Crystal record: Pb3Hf2SnO9 (Pm)

Pb3Hf2SnO9 was modelled from Pb3Ti2SnO9 (Pm; itself made from PbTiO3 by substitution) by replacing Ti by Hf.

How was it computed?
Structure relaxed by r2SCAN in the program VASP. Also run on that structure: the hybrid HSE06 (VASP). Relaxed separately: PBEsol (VASP).

Computing times, on virtual CPUs of a shared Intel Xeon server
Method | k-points | One run
r2SCAN (VASP) | 5×7×3 | not given
r2SCAN (GPAW) | 5×7×3 | 20 min on 8 CPUs
PBEsol (VASP) | 5×7×3 | not given
rSCAN (VASP) | 5×7×3 | not given
HSE06 (VASP) | 3×4×2 | not given
One run is the wall time to compute the 15-atom cell from scratch, at fixed geometry with those k-points, plus any analysis of its bands, orbitals and charges, which differs between methods.

To within 0.02 Å, the relaxed crystal has the higher symmetry Amm2. In a test of crystals so near a higher symmetry, about one in twenty had stopped over 1 meV per atom short of its minimum. Spin-orbit coupling is left out of the properties listed below, though the crystal holds Pb.

Where are the atoms?
The crystal is monoclinic, Pm (No. 6), with a = 5.891 Å, b = 4.112 Å, c = 9.196 Å, β = 108.7°. Its sites are O 1a (0.158, 0, 0.346), 1b (0.328, 1/2, 0.169), 1b (0.505, 1/2, 0.523), 1a (0.827, 0, 0.675), 1b (0.001, 1/2, 0.503), 1b (0.183, 1/2, 0.852), 1a (0.499, 0, 0.017), 1b (0.677, 1/2, 0.841), 1b (0.845, 1/2, 0.190); Hf 1b (0.870, 1/2, 0.681), 1b (0.535, 1/2, 0.011); Sn 1b (0.194, 1/2, 0.346); Pb 1a (0.092, 0, 0.020), 1a (0.748, 0, 0.346), 1a (0.417, 0, 0.671).

What does the calculation predict?
Property | r2SCAN | HSE06 | PBEsol
Band gap (eV) | 3.24 | 3.86 | 2.71
Formation energy (eV/atom) | −2.447 | n/a | −2.277
Volume per atom (Å³) | 14.07 | n/a | 13.97
Harmonic-mean electron mass (m_e) | n/a | n/a | 0.351
Harmonic-mean hole mass (m_e) | 0.77 | n/a | 0.74

In r2SCAN the gap is indirect; the valence edge is mainly O p and Pb s; the conduction edge is mainly Pb p. The machine-learned potential SevenNet-0 has no result, as it relaxes the parent to another structure.